Trigonal Na2AuF from first principles

Na2AuF was derived from Rb2AuCl (R-3m) by replacing Cl by F, then replacing Rb by Na.

Method
Our DFT code relaxed the cell in r2SCAN, with our DFT code's soft PAW datasets, plane waves to 500 eV, Gaussian smearing of 0.1 eV. A copy was also relaxed with the hybrid HSE06 (our DFT code) and PBEsol (our DFT code).

Computing times, on virtual CPUs of a shared AMD EPYC server
Method | k-points | One run
r2SCAN (our DFT code) | 12×12×12 | 43 s on 1 CPU
r2SCAN (VASP) | 12×12×12 | not given
PBEsol (our DFT code) | 12×12×12 | 28 s on 1 CPU
r2SCAN-L (VASP) | 12×12×12 | not given
HSE06 (our DFT code) | 11×11×11 | 24 s on 8 CPUs
One run is the wall time to compute the 4-atom cell from scratch, at fixed geometry with those k-points, plus any analysis of its bands, orbitals and charges, which differs between methods.

The cell's proportions changed by 35% as it relaxed. The Fermi velocity is from interpolated bands, which at times puts it 10 to 20% too low. HSE06 tends to make a metal's bands too wide and its moments too large, so a GGA is often nearer to measurement. The density of states is a broadened average over interpolated bands, and can be 20% or more from the value at the Fermi level itself.

Structure
data_Na2AuF
_symmetry_space_group_name_H-M 'R-3m'
_symmetry_Int_Tables_number 166
_cell_length_a 3.128
_cell_length_b 3.128
_cell_length_c 22.71
_cell_angle_alpha 90
_cell_angle_beta 90
_cell_angle_gamma 120
loop_
_atom_site_label
_atom_site_fract_x
_atom_site_fract_y
_atom_site_fract_z
F1 0 0 0.5
Na1 0 0 0.2277
Au1 0 0 0

Properties
Property | r2SCAN | HSE06 | PBEsol
Formation energy (eV/atom) | −1.498 | −1.398 | −1.338
Volume per atom (Å³) | 16.03 | 16.26 | 15.89
Bulk modulus (GPa) | n/a | n/a | 47
Density of states at E_F (states/eV per atom) | 0.17 | 0.14 | 0.17
Highest phonon at Γ (cm⁻¹) | n/a | 284 | 285
Mean Fermi velocity (10⁵ m/s) | 9.4 | n/a | 9.1

It has no band gap in r2SCAN. It has none in HSE06 either. Local-orbital vdW-DF2 in the program SIESTA disagrees on the volume per atom, giving 18.42 Å³. The machine-learned potential SevenNet-l3i5 has no result, as it relaxes the crystal to another structure.